Relaxed structures: BaGaAlTe4

In BaGaAlTe4, every Ba atom was replaced by Ca, Sr or Pb. Each began in the structure of BaGaAlTe4, and the atoms and the lattice relaxed within its symmetry.

SrGaAlTe4 (I222), held on the lattice of BaGaAlTe4, relaxed in PBE (Quantum ESPRESSO):
{"group": "I222", "cell": {"a": 6.76, "b": 8.643, "c": 8.7}, "sites": [["Al", "2c", 0, 0, 0.5], ["Ga", "2d", 0, 0.5, 0], ["Sr", "2a", 0, 0, 0], ["Te", "8k", 0.248, 0.1698, 0.6682]]}
